Relaxed structures from a DFT study of InGaZnO4 (R3m) with Ce on 25% of the In sites (3.1×10²¹ cm⁻³); crystal with Ga and Zn in separate layers, periodic array of neutral dopants, at the undoped r2SCAN lattice

They can include metastable forms, forms that only their symmetry keeps from distorting, and reference structures, such as a clean host or a free molecule. Many lattices were held, and may come from another functional.

A doped cell at another concentration (1 Ce, 9 Ga, 8 In, 36 O and 9 Zn atoms, net moment 0.7 μB), relaxed in r2SCAN on the undoped crystal's lattice:
63
Lattice="-4.966 8.6013 0 9.932 0 0 4.966 -0.9557 -8.5883" pbc="T T T"
Zn 8.299 -0.942 -8.566
Zn 14.876 -0.942 -8.567
Zn 11.587 4.752 -8.581
O 1.655 6.682 -8.081
O 11.587 0.926 -8.02
O 4.97 0.97 -8.042
O 8.273 0.971 -8.042
O 3.315 3.82 -8.04
O 6.621 3.817 -8.037
O 9.928 3.821 -8.04
O 5.004 6.7 -8.018
O 8.239 6.7 -8.018
Ga 4.97 0.961 -6.073
Ga 8.273 0.962 -6.073
Ga 11.588 0.981 -6.071
O 3.32 1.916 -6.11
O 6.621 1.912 -6.07
O 9.923 1.915 -6.11
Ga 3.313 3.822 -6.065
Ga 6.622 3.818 -6.07
Ga 9.929 3.821 -6.066
O 1.655 4.779 -6.096
O 4.968 4.766 -6.108
O 8.275 4.766 -6.107
Ga 1.656 6.687 -6.087
Ga 4.949 6.675 -6.074
Ga 8.294 6.675 -6.074
O 0.011 7.651 -6.132
O 3.3 7.651 -6.132
O 6.622 7.648 -5.881
O 4.955 0.949 -4.123
O 8.288 0.949 -4.124
O 1.656 1.123 -4.134
O 0.003 3.825 -4.114
O 3.308 3.825 -4.114
O 6.621 3.833 -4.118
O -1.509 6.606 -4.142
O 4.821 6.607 -4.142
O 1.656 6.685 -4.129
In 6.621 1.914 -3.074
Ce 6.623 7.647 -3.087
In 3.332 1.946 -3.021
In 9.91 1.946 -3.021
In 4.944 4.743 -3.023
In 8.299 4.742 -3.023
In 1.655 4.781 -3.041
In 0.041 7.643 -3.037
In 3.27 7.643 -3.037
O 6.622 0.017 -1.995
O 1.655 2.876 -1.973
O 4.985 2.856 -1.972
O 8.258 2.855 -1.972
O 6.622 5.618 -1.955
O 0.008 5.736 -1.965
O 3.302 5.736 -1.965
O 3.418 0.054 -1.943
O 9.826 0.053 -1.944
Zn 6.622 0.006 -0.049
Zn 1.655 2.874 -0.014
Zn 4.969 2.865 -0.002
Zn 8.274 2.865 -0.002
Zn 0.007 5.73 0
Zn 3.303 5.73 0

A doped cell (CeGa4In3Zn4O16, net moment 0.8 μB), relaxed in r2SCAN on the undoped crystal's lattice:
{"group": "R3m", "cell": {"a": 6.621, "c": 25.765}, "sites": [["Ce", "3a", 0, 0, 0.7863], ["Ga", "3a", 0, 0, 0.5701], ["Ga", "9b", 0.1679, 0.3359, 0.9027], ["In", "9b", 0.1671, 0.3343, 0.1175], ["O", "3a", 0, 0, 0.0766], ["O", "3a", 0, 0, 0.494], ["O", "3a", 0, 0, 0.6476], ["O", "3a", 0, 0, 0.896], ["O", "9b", 0.0059, 0.503, 0.6448], ["O", "9b", 0.0178, 0.5089, 0.075], ["O", "9b", 0.1679, 0.3358, 0.2387], ["O", "9b", 0.1793, 0.3586, 0.828], ["Zn", "3a", 0, 0, 0.0015], ["Zn", "9b", 0.0031, 0.5015, 0.9989]]}
